Relaxed structures: In3AsSb2

One point defect at a time was put into strained In3AsSb2: Sb vacancy (site 2 of 2); In interstitial. The perfect cell has 30 atoms. Its lattice was held, and the atoms relaxed.

In3AsSb2 (Imm2), under -0.75% of biaxial strain in the (100) plane ({110} on the underlying cubic axes), relaxed in PBEsol (VASP):
{"group": "Imm2", "cell": {"a": 4.486, "b": 4.546, "c": 18.925}, "sites": [["As", "2b", 0, 0.5, 0.7505], ["In", "2a", 0, 0, 0.1738], ["In", "2a", 0, 0, 0.4995], ["In", "2a", 0, 0, 0.8252], ["Sb", "2b", 0, 0.5, 0.0876], ["Sb", "2b", 0, 0.5, 0.4135]]}

A neutral Sb vacancy (site 2 of 2) in In3AsSb2 (Imm2), under -0.75% of biaxial strain in the (100) plane ({110} on the underlying cubic axes), 30-atom cell, relaxed in PBEsol (VASP):
29
Lattice="8.9712 0 -4.5458 -4.4856 0 -9.0916 6.7284 9.4626 2.2729" pbc="T T T"
Sb 4.409 1.519 -11.35
In 8.766 9.402 -9.154
In 0.036 3.221 -9.109
In 4.45 3.221 -9.074
As 2.243 4.72 -9.092
As 6.692 4.732 -9.098
In 7.436 0.236 -6.864
Sb 4.436 7.854 -6.915
Sb 0.076 1.519 -6.833
Sb 4.802 1.538 -6.838
In 2.218 6.143 -6.78
In 6.71 6.198 -6.847
In 11.233 6.198 -6.79
Sb 8.971 7.839 -6.819
In 0.007 3.446 -4.828
As 6.671 4.704 -4.6
In 4.486 3.139 -4.546
As 2.3 4.704 -4.492
As 11.251 4.732 -4.539
In 4.486 9.34 -4.546
In 9.176 9.402 -4.483
In 8.964 3.446 -4.263
Sb 13.478 7.884 -2.417
Sb 4.17 1.538 -2.253
In 6.753 6.143 -2.311
In 11.214 6.222 -2.273
In 1.536 0.236 -2.227
Sb 4.536 7.854 -2.177
Sb 8.95 7.884 -2.129

A neutral In interstitial in In3AsSb2 (Imm2), under -0.75% of biaxial strain in the (100) plane ({110} on the underlying cubic axes), 30-atom cell, relaxed in PBEsol (VASP):
31
Lattice="8.9712 0 -4.5458 -4.4856 0 -9.0916 6.7284 9.4626 2.2729" pbc="T T T"
In 2.241 0.024 -11.462
Sb 4.486 1.659 -11.364
In 0 3.317 -9.092
In 4.388 3.263 -9.086
In 8.694 3.442 -9.087
As 2.215 4.754 -9.082
As 6.498 4.854 -9.116
Sb 9.009 7.725 -7.034
In 11.253 6.082 -6.856
Sb 4.493 1.638 -6.807
Sb 0.012 1.673 -6.821
In 2.203 6.082 -6.782
In 6.728 6.169 -6.819
In -2.241 0.024 -6.721
Sb 4.448 7.725 -6.604
In 8.968 9.32 -4.78
In 9.069 3.263 -4.551
In 4.762 3.442 -4.55
As 11.242 4.754 -4.555
In 2.243 1.669 -4.546
As 2.243 4.632 -4.546
As 6.959 4.854 -4.521
In 13.457 9.408 -4.546
Sb -0.007 1.638 -2.285
Sb 4.474 1.673 -2.271
In 11.168 6.2 -2.325
Sb 4.486 7.787 -2.256
Sb 13.456 7.787 -2.289
Sb 8.971 7.91 -2.273
In 6.774 6.2 -2.221
In 8.974 9.32 0.234
